Relaxed structures: BaRhSbF

In BaRhSbF, a fraction x of the Rh atoms was replaced by Ir. Every composition used one cell of 16 atoms with 4 of these sites, and the atoms and the lattice relaxed.

BaRhSbF (P4/nmm), relaxed in r2SCAN (VASP):
{"group": "P4/nmm", "origin": 2, "cell": {"a": 4.443, "c": 9.295}, "sites": [["Ba", "2c", 0.25, 0.25, 0.6565], ["F", "2b", 0.25, 0.75, 0.5], ["Rh", "2a", 0.25, 0.75, 0], ["Sb", "2c", 0.25, 0.25, 0.1451]]}

BaRhSbF (P4/nmm), relaxed in PBEsol (VASP):
{"group": "P4/nmm", "origin": 2, "cell": {"a": 4.387, "c": 9.192}, "sites": [["Ba", "2c", 0.25, 0.25, 0.657], ["F", "2b", 0.25, 0.75, 0.5], ["Rh", "2a", 0.25, 0.75, 0], ["Sb", "2c", 0.25, 0.25, 0.1492]]}

Ba4IrRh3Sb4F4 (I-42m), relaxed in PBEsol (VASP):
{"group": "I-42m", "cell": {"a": 6.173, "c": 18.514}, "sites": [["Ba", "8i", 0.249, 0.249, 0.8286], ["F", "4d", 0, 0.5, 0.25], ["F", "4e", 0, 0, 0.2506], ["Ir", "2a", 0, 0, 0], ["Rh", "2b", 0, 0, 0.5], ["Rh", "4c", 0, 0.5, 0], ["Sb", "8i", 0.2488, 0.2488, 0.5756]]}

Ba2IrRhSb2F2 (P-4m2), relaxed in PBEsol (VASP):
{"group": "P-4m2", "cell": {"a": 4.316, "c": 9.433}, "sites": [["Ba", "2g", 0, 0.5, 0.3427], ["F", "1c", 0.5, 0.5, 0.5], ["F", "1d", 0, 0, 0.5], ["Ir", "1a", 0, 0, 0], ["Rh", "1b", 0.5, 0.5, 0], ["Sb", "2g", 0, 0.5, 0.8461]]}

Ba4Ir3RhSb4F4 (I-42m), relaxed in PBEsol (VASP):
{"group": "I-42m", "cell": {"a": 6.058, "c": 19.102}, "sites": [["Ba", "8i", 0.2491, 0.2491, 0.1714], ["F", "4d", 0, 0.5, 0.25], ["F", "4e", 0, 0, 0.2506], ["Ir", "2a", 0, 0, 0], ["Ir", "4c", 0, 0.5, 0], ["Rh", "2b", 0, 0, 0.5], ["Sb", "8i", 0.2496, 0.2496, 0.4222]]}

BaIrSbF (P4/nmm), relaxed in r2SCAN (VASP):
{"group": "P4/nmm", "origin": 2, "cell": {"a": 4.312, "c": 9.72}, "sites": [["Ba", "2c", 0.25, 0.25, 0.657], ["F", "2b", 0.25, 0.75, 0.5], ["Ir", "2a", 0.25, 0.75, 0], ["Sb", "2c", 0.25, 0.25, 0.1533]]}

BaIrSbF (P4/nmm), relaxed in PBEsol (VASP):
{"group": "P4/nmm", "origin": 2, "cell": {"a": 4.273, "c": 9.585}, "sites": [["Ba", "2c", 0.25, 0.25, 0.6573], ["F", "2b", 0.25, 0.75, 0.5], ["Ir", "2a", 0.25, 0.75, 0], ["Sb", "2c", 0.25, 0.25, 0.1567]]}
